Crystal record: Sr4Sb4BiP3 (I4mm)

This crystal was derived from SrSnP (P4/nmm) by replacing Sn by Sb, then replacing 25% of the P by Bi in an ordered pattern.

r2SCAN: meta-GGA DFT (VASP), gave the structure
PBEsol: plane-wave DFT (VASP), relaxed for itself
MACE-MPA-0: machine-learned potential, relaxed for itself

Computing times, on virtual CPUs of a shared server
Method | k-points | One run
r2SCAN (VASP) | 5×5×5 | not given
r2SCAN (GPAW) | 5×5×5 | 29 min on 8 CPUs
PBEsol (VASP) | 5×5×5 | not given
LAK (VASP) | 5×5×5 | not given
MACE-MPA-0 | n/a | under 1 s on 1 CPU
One run is the wall time to compute the 12-atom cell from scratch, at fixed geometry with those k-points, plus any analysis of its bands, orbitals and charges, which differs between methods.

A machine-learned potential finds that this structure, once disturbed, distorts and gains at least 16 meV per atom. The density of states is a broadened average over interpolated bands, and can be 20% or more from the value at the Fermi level itself. The formation energy's elemental references include orthorhombic P.

The crystal is tetragonal (I4mm). Its primitive cell in POSCAR format:
Sr4Sb4BiP3
1.0
-4.547 4.547 0
-4.547 -4.547 0
4.547 0 9.0132
Bi P Sr Sb
1 3 4 4
Direct
0.4146 0.9146 0.3292
0.91 0.41 0.32
0.0898 0.0898 0.6795
0.5898 0.5898 0.6795
0.5967 0.0967 0.6933
0.0774 0.5774 0.6548
0.918 0.918 0.3359
0.418 0.418 0.3359
0.2269 0.2269 0.9538
0.7269 0.7269 0.9538
0.2579 0.7579 0.0159
0.7742 0.2742 0.0484

Property | r2SCAN | PBEsol | MACE-MPA-0
Formation energy (eV/atom) | −0.720 | −0.592 | −0.616
Volume per atom (Å³) | 31.06 | 29.94 | 31.43
Density of states within 0.4 eV of E_F (states/eV per atom) | 0.23 | 0.28 | n/a

It has no band gap in r2SCAN, and the states at the Fermi level are mainly Sb p.

At 0 K, MACE-MPA-0 finds it unstable, with imaginary vibration at the zone centre (down to 53i cm⁻¹).